Relaxed structures: Li3Ag3Cl5Br

One point defect at a time was put into Li3Ag3Cl5Br: Li vacancy (site 1 of 3); Ag vacancy (site 2 of 3); Ag interstitial. The perfect cell has 36 atoms. Its lattice was held, and the atoms relaxed.

A neutral Li vacancy (site 1 of 3) in Li3Ag3Cl5Br (P3m1), 36-atom cell, relaxed in PBEsol (VASP):
{"group": "P31m", "cell": {"a": 6.433, "c": 18.867}, "sites": [["Ag", "1a", 0, 0, 0.8154], ["Ag", "2b", "1/3", "2/3", 0.815], ["Ag", "3c", 0, 0.333, 0.0078], ["Ag", "3c", 0, 0.6766, 0.1873], ["Br", "3c", 0, 0.6674, 0.9127], ["Cl", "1a", 0, 0, 0.097], ["Cl", "1a", 0, 0, 0.5763], ["Cl", "2b", "1/3", "2/3", 0.0923], ["Cl", "2b", "1/3", "2/3", 0.5797], ["Cl", "3c", 0, 0.3324, 0.731], ["Cl", "3c", 0, 0.3515, 0.2656], ["Cl", "3c", 0, 0.6502, 0.4249], ["Li", "2b", "1/3", "2/3", 0.3517], ["Li", "3c", 0, 0.3244, 0.4894], ["Li", "3c", 0, 0.6644, 0.6436]]}

A neutral Ag vacancy (site 2 of 3) in Li3Ag3Cl5Br (P3m1), 36-atom cell, spin-polarized, relaxed in PBEsol (VASP):
{"group": "P31m", "cell": {"a": 6.433, "c": 18.867}, "sites": [["Ag", "2b", "1/3", "2/3", 0.1838], ["Ag", "3c", 0, 0.3605, 0.8183], ["Ag", "3c", 0, 0.7014, 0.0117], ["Br", "1a", 0, 0, 0.8954], ["Br", "2b", "1/3", "2/3", 0.9241], ["Cl", "1a", 0, 0, 0.4208], ["Cl", "2b", "1/3", "2/3", 0.423], ["Cl", "3c", 0, 0.3317, 0.5763], ["Cl", "3c", 0, 0.3421, 0.095], ["Cl", "3c", 0, 0.658, 0.2691], ["Cl", "3c", 0, 0.6646, 0.7291], ["Li", "1a", 0, 0, 0.647], ["Li", "2b", "1/3", "2/3", 0.6478], ["Li", "3c", 0, 0.3336, 0.3392], ["Li", "3c", 0, 0.6668, 0.4933]]}

A neutral Ag interstitial in Li3Ag3Cl5Br (P3m1), 36-atom cell, relaxed in PBEsol (VASP):
{"group": "P31m", "cell": {"a": 6.433, "c": 18.867}, "sites": [["Ag", "1a", 0, 0, 0.7993], ["Ag", "1a", 0, 0, 0.9819], ["Ag", "2b", "1/3", "2/3", 0.8004], ["Ag", "3c", 0, 0.4347, 0.0107], ["Ag", "3c", 0, 0.6682, 0.1954], ["Br", "3c", 0, 0.6622, 0.8933], ["Cl", "1a", 0, 0, 0.1153], ["Cl", "1a", 0, 0, 0.5701], ["Cl", "2b", "1/3", "2/3", 0.1094], ["Cl", "2b", "1/3", "2/3", 0.5699], ["Cl", "3c", 0, 0.3334, 0.7137], ["Cl", "3c", 0, 0.337, 0.2816], ["Cl", "3c", 0, 0.6675, 0.4253], ["Li", "1a", 0, 0, 0.3517], ["Li", "2b", "1/3", "2/3", 0.3524], ["Li", "3c", 0, 0.3332, 0.4969], ["Li", "3c", 0, 0.6668, 0.6417]]}
